NaLiZrMoO6 (R3)

This crystal was derived from Li2TiMoO6 (R3; itself made from LiNbO3 by substitution) by replacing 50% of the Li by Na in an ordered pattern, then replacing Ti by Zr.

How was it computed?
Structure relaxed by PBEsol in the program VASP. Also run on that structure: mBJ (VASP). Relaxed separately: the machine-learned potential PET-MAD-S 1.6+D3(BJ).

Computing times, on virtual CPUs of a shared server
Method | k-points | One run
PBEsol (VASP) | 6×6×6 | 2.2 min on 1 CPU
mBJ (VASP) | 6×6×6 | 5.9 min on 2 CPUs
PET-MAD-S 1.6+D3(BJ) | n/a | under 1 s on 1 CPU
One run is the wall time to compute the 10-atom cell from scratch, at fixed geometry with those k-points, plus any analysis of its bands, orbitals and charges, which differs between methods.

Where are the atoms?
Trigonal, R3 (No. 146, hexagonal axes), with a = 5.414 Å, c = 13.756 Å
Na 3a (0, 0, 0.2596)
Li 3a (0, 0, 0.7942)
O 9b (0.0593, 0.3198, 0.0638), 9b (0.5962, 0.0267, 0.2340)
Zr 3a (0, 0, 0.4982)
Mo 3a (0, 0, 0.9980)

Na has 6 O at 2.29 to 2.55 Å; Li has 6 O at 2.10 to 2.33 Å; Zr has 6 O at 1.99 to 2.21 Å.

What is known of its stability?
At 0 K, PBEsol finds no imaginary vibration at the zone centre.

What does the calculation predict?
Property | Method and value
Band gap (eV) | PBEsol gives 2.40, mBJ gives 3.06
Formation energy (eV/atom) | PBEsol gives −2.494
Volume per atom (Å³) | PBEsol gives 11.64, PET-MAD-S 1.6+D3(BJ) gives 11.52
Mean static permittivity | PBEsol gives 39.7
Bulk modulus (GPa) | PET-MAD-S 1.6+D3(BJ) gives 95
Mean electronic permittivity | PBEsol gives 5.57
Highest TO phonon at Γ (cm⁻¹) | PBEsol gives 875, PET-MAD-S 1.6+D3(BJ) gives 884

In PBEsol the gap is nearly direct; the valence edge is mainly O p.